Relaxed structures: TaWN2

Films of TaWN2 with (100) faces were cut to different thicknesses. Each has the bulk's composition, and bare surfaces. Indices refer to the conventional cell of the ordered crystal (Imm2). On the hexagonal axes of the simpler crystal in which Ta and W aren't told apart, (100) is of the type {11-20}. The in-plane lattice was held at the bulk's, and all atoms relaxed.

TaWN2 (Imm2), relaxed in r2SCAN (VASP):
{"group": "Imm2", "cell": {"a": 2.914, "b": 5.753, "c": 5.02}, "sites": [["N", "4d", 0, 0.2484, 0.3332], ["Ta", "2b", 0, 0.5, 0.9992], ["W", "2a", 0, 0, 0.0011]]}

The (100) surface of TaWN2 (Imm2), 4.3 Å film, relaxed in r2SCAN (VASP):
12
Lattice="5.7526 0 0 0 5.0202 0 0 0 15.8975" pbc="T T F"
Ta 0 2.444 6.548
N 1.395 0.9 6.599
N 4.357 0.9 6.599
W 2.876 2.35 6.723
W 0 0.101 7.949
N 1.33 3.423 7.949
N 4.423 3.423 7.949
Ta 2.876 4.966 7.949
W 2.876 2.35 9.174
N 1.395 0.9 9.299
N 4.357 0.9 9.299
Ta 0 2.444 9.349

The (100) surface of TaWN2 (Imm2), 4.3 Å film, relaxed in PBEsol (VASP):
12
Lattice="5.7234 0 0 0 4.9979 0 0 0 15.8975" pbc="T T F"
N 1.395 0.898 6.606
N 4.328 0.898 6.606
Ta 0 2.437 6.566
W 2.862 2.338 6.721
W 0 0.091 7.949
N 1.344 3.401 7.949
N 4.379 3.401 7.949
Ta 2.862 4.954 7.949
W 2.862 2.338 9.177
N 1.395 0.898 9.291
N 4.328 0.898 9.291
Ta 0 2.437 9.331

The (100) surface of TaWN2 (Imm2), 5.8 Å film, relaxed in r2SCAN (VASP):
16
Lattice="5.7526 0 0 0 5.0202 0 0 0 17.3462" pbc="T T F"
N 1.417 0.931 6.615
N 4.335 0.931 6.615
Ta 0 2.435 6.573
W 2.876 2.375 6.695
W 0 0.031 7.904
N 1.427 3.361 7.926
N 4.326 3.361 7.926
Ta 2.876 4.984 7.871
N 1.45 0.851 9.42
N 4.303 0.851 9.42
W 2.876 2.541 9.442
Ta 0 2.474 9.475
N 1.459 3.441 10.731
N 4.294 3.441 10.731
W 0 4.885 10.652
Ta 2.876 4.945 10.773

The (100) surface of TaWN2 (Imm2), 5.8 Å film, relaxed in PBEsol (VASP):
16
Lattice="5.7234 0 0 0 4.9979 0 0 0 17.3462" pbc="T T F"
N 1.41 0.925 6.628
N 4.313 0.925 6.628
Ta 0 2.426 6.584
W 2.862 2.366 6.708
W 0 0.03 7.91
N 1.417 3.344 7.933
N 4.307 3.344 7.933
Ta 2.862 4.966 7.882
N 1.445 0.845 9.413
N 4.278 0.845 9.413
W 2.862 2.529 9.436
Ta 0 2.467 9.464
W 0 4.865 10.638
N 1.451 3.424 10.719
N 4.272 3.424 10.719
Ta 2.862 4.925 10.762

The (100) surface of TaWN2 (Imm2), 7.2 Å film, relaxed in r2SCAN (VASP):
20
Lattice="5.7526 0 0 0 5.0202 0 0 0 18.795" pbc="T T F"
N 1.417 0.925 6.617
N 4.335 0.925 6.617
Ta 0 2.437 6.557
W 2.876 2.377 6.668
W 0 0.037 7.911
N 1.437 3.363 7.948
N 4.316 3.363 7.948
Ta 2.876 4.983 7.871
N 1.439 0.821 9.397
N 4.314 0.821 9.397
Ta 0 2.511 9.397
W 2.876 2.531 9.397
N 1.437 3.363 10.847
N 4.316 3.363 10.847
W 0 0.037 10.884
Ta 2.876 4.983 10.924
W 2.876 2.377 12.127
N 1.417 0.925 12.177
N 4.335 0.925 12.177
Ta 0 2.437 12.238

The (100) surface of TaWN2 (Imm2), 7.2 Å film, relaxed in PBEsol (VASP):
20
Lattice="5.7234 0 0 0 4.9979 0 0 0 18.795" pbc="T T F"
N 1.41 0.92 6.633
N 4.313 0.92 6.633
Ta 0 2.43 6.572
W 2.862 2.368 6.683
W 0 0.038 7.917
Ta 2.862 4.966 7.886
N 1.428 3.348 7.955
N 4.296 3.348 7.955
N 1.431 0.816 9.397
N 4.292 0.816 9.397
Ta 0 2.499 9.397
W 2.862 2.513 9.397
N 1.428 3.348 10.84
N 4.296 3.348 10.84
W 0 0.038 10.878
Ta 2.862 4.966 10.909
W 2.862 2.368 12.112
N 1.41 0.92 12.162
N 4.313 0.92 12.162
Ta 0 2.43 12.223

The (100) surface of TaWN2 (Imm2), 8.7 Å film, relaxed in r2SCAN (VASP):
24
Lattice="5.7526 0 0 0 5.0202 0 0 0 20.2437" pbc="T T F"
N 1.421 0.928 6.608
N 4.332 0.928 6.608
Ta 0 2.44 6.554
W 2.876 2.387 6.677
Ta 2.876 4.975 7.848
W 0 0.037 7.885
N 1.434 3.36 7.961
N 4.319 3.36 7.961
N 1.435 0.828 9.398
N 4.318 0.828 9.398
Ta 0 2.506 9.412
W 2.876 2.526 9.414
W 0 0.015 10.83
N 1.441 3.338 10.846
N 4.311 3.338 10.846
Ta 2.876 5.016 10.832
N 1.443 0.849 12.283
N 4.31 0.849 12.283
Ta 0 2.464 12.395
W 2.876 2.547 12.359
N 1.455 3.438 13.635
N 4.297 3.438 13.635
W 0 4.897 13.567
Ta 2.876 4.95 13.689

The (100) surface of TaWN2 (Imm2), 8.7 Å film, relaxed in PBEsol (VASP):
24
Lattice="5.7234 0 0 0 4.9979 0 0 0 20.2437" pbc="T T F"
N 1.413 0.923 6.626
N 4.31 0.923 6.626
Ta 0 2.431 6.573
W 2.862 2.375 6.697
W 0 0.039 7.896
Ta 2.862 4.959 7.871
N 1.423 3.347 7.968
N 4.301 3.347 7.968
N 1.427 0.822 9.401
N 4.296 0.822 9.401
Ta 0 2.494 9.413
W 2.862 2.507 9.412
W 0 0.008 10.832
N 1.434 3.321 10.843
N 4.289 3.321 10.843
Ta 2.862 4.993 10.831
N 1.439 0.848 12.276
N 4.284 0.848 12.276
W 2.862 2.538 12.347
Ta 0 2.46 12.373
W 0 4.874 13.546
N 1.448 3.422 13.617
N 4.275 3.422 13.617
Ta 2.862 4.93 13.671
